Relaxed structures: WMoC2

Shear strain was applied to WMoC2 between [100] and [010]. The strain is the decrease of the right angle between them, in hundredths of a radian. Indices refer to the conventional cell of the ordered crystal (Pmm2). On the hexagonal axes of the simpler crystal in which Mo and W aren't told apart, [010] is of the type <11-20> and [100] is of the type <0001>. Only the atoms relaxed in the strained cells.

WMoC2 (Pmm2), +1.12% shear strain between [100] and [010], relaxed in PBEsol (VASP):
{"group": "P2", "cell": {"a": 2.82, "b": 5.017, "c": 2.898, "beta": 90.64}, "sites": [["C", "1a", 0, 0.0009, 0], ["C", "1b", 0, 0.499, 0.5], ["Mo", "1d", 0.5, 0.8339, 0.5], ["W", "1c", 0.5, 0.3329, 0]]}

WMoC2 (Pmm2), +1.12% shear strain between [100] and [010], relaxed in r2SCAN (VASP):
{"group": "P2", "cell": {"a": 2.832, "b": 5.049, "c": 2.916, "beta": 90.64}, "sites": [["C", "1a", 0, 0.0016, 0], ["C", "1b", 0, 0.4983, 0.5], ["Mo", "1d", 0.5, 0.834, 0.5], ["W", "1c", 0.5, 0.3328, 0]]}

WMoC2 (Pmm2), +2.25% shear strain between [100] and [010], relaxed in PBEsol (VASP):
{"group": "P2", "cell": {"a": 2.82, "b": 5.017, "c": 2.898, "beta": 91.29}, "sites": [["C", "1a", 0, 0.0009, 0], ["C", "1b", 0, 0.4991, 0.5], ["Mo", "1d", 0.5, 0.8338, 0.5], ["W", "1c", 0.5, 0.3328, 0]]}

WMoC2 (Pmm2), +2.25% shear strain between [100] and [010], relaxed in r2SCAN (VASP):
{"group": "P2", "cell": {"a": 2.832, "b": 5.049, "c": 2.916, "beta": 91.29}, "sites": [["C", "1a", 0, 0.0017, 0], ["C", "1b", 0, 0.4984, 0.5], ["Mo", "1d", 0.5, 0.8339, 0.5], ["W", "1c", 0.5, 0.3327, 0]]}

WMoC2 (Pmm2), +3.38% shear strain between [100] and [010], relaxed in PBEsol (VASP):
{"group": "P2", "cell": {"a": 2.82, "b": 5.017, "c": 2.899, "beta": 91.94}, "sites": [["C", "1a", 0, 0.001, 0], ["C", "1b", 0, 0.4992, 0.5], ["Mo", "1d", 0.5, 0.8337, 0.5], ["W", "1c", 0.5, 0.3327, 0]]}

WMoC2 (Pmm2), +3.38% shear strain between [100] and [010], relaxed in r2SCAN (VASP):
{"group": "P2", "cell": {"a": 2.833, "b": 5.049, "c": 2.917, "beta": 91.94}, "sites": [["C", "1a", 0, 0.0018, 0], ["C", "1b", 0, 0.4985, 0.5], ["Mo", "1d", 0.5, 0.8338, 0.5], ["W", "1c", 0.5, 0.3326, 0]]}
